Computed properties of Ti3NbGe4Si4 (C2)

Ti3NbGe4Si4 was derived from TiGeSi (C2/c; itself made from TiSi2 by substitution) by replacing 25% of the Ti by Nb in an ordered pattern.

Structure relaxed by PBE in the program GPAW. Relaxed separately: the machine-learned potential PET-OMat-S.

Computing times, on virtual CPUs of a shared server
Method | k-points | One run
PBE (GPAW) | 6×5×5 | 2.1 min on 4 CPUs
LAK (VASP) | 6×5×5 | not given
PET-OMat-S | n/a | under 1 s on 1 CPU
One run is the wall time to compute the 12-atom cell from scratch, at fixed geometry with those k-points, plus any analysis of its bands, orbitals and charges, which differs between methods.

The density of states is a broadened average over interpolated bands, and can be 20% or more from the value at the Fermi level itself.

Property | Method and value
Formation energy (eV/atom) | PBE gives −0.462, PET-OMat-S gives −0.459
Volume per atom (Å³) | PBE gives 15.25, PET-OMat-S gives 15.28
Bulk modulus (GPa) | PET-OMat-S gives 131
Density of states within 0.4 eV of E_F (states/eV per atom) | PBE gives 0.31

It has no band gap in PBE, and the states at the Fermi level are mainly Ti d.

At 0 K, PET-OMat-S finds no imaginary vibration in a supercell of 24 atoms. Its PBE energy of mixing from TiGeSi and NbGeSi in the C2/c structure is −10 meV/atom.

The crystal is monoclinic (C2). Its primitive cell in POSCAR format:
Ti3NbGe4Si4
1.0
-4.9368 0 -0.0052
0.0047 -4.2442 4.3678
0.0047 4.2442 4.3678
Si Nb Ti Ge
4 1 3 4
Direct
0.875 0.9125 0.8375
0.375 0.4117 0.3383
0.6232 0.5915 0.6608
0.1268 0.0892 0.1585
0.875 0.2512 0.4988
0.375 0.7518 0.9982
0.6273 0.2483 0.0018
0.1227 0.7482 0.5017
0.875 0.584 0.166
0.375 0.0809 0.6691
0.62 0.9133 0.3327
0.13 0.4173 0.8367